Relaxed structures: K3NaCr2O8

In K3NaCr2O8, every Na atom was replaced by Li, Cu, Rb or Ag. Each began in the structure of K3NaCr2O8, and the atoms and the lattice relaxed within its symmetry.

K3CuCr2O8 (P-3m1), held on the lattice of K3NaCr2O8, relaxed in PBE (VASP):
{"group": "P-3m1", "cell": {"a": 5.95, "c": 7.625}, "sites": [["Cr", "2d", "1/3", "2/3", 0.2478], ["Cu", "1a", 0, 0, 0], ["K", "1b", 0, 0, 0.5], ["K", "2d", "1/3", "2/3", 0.8202], ["O", "2d", "1/3", "2/3", 0.4635], ["O", "6i", 0.1794, 0.3589, 0.1727]]}
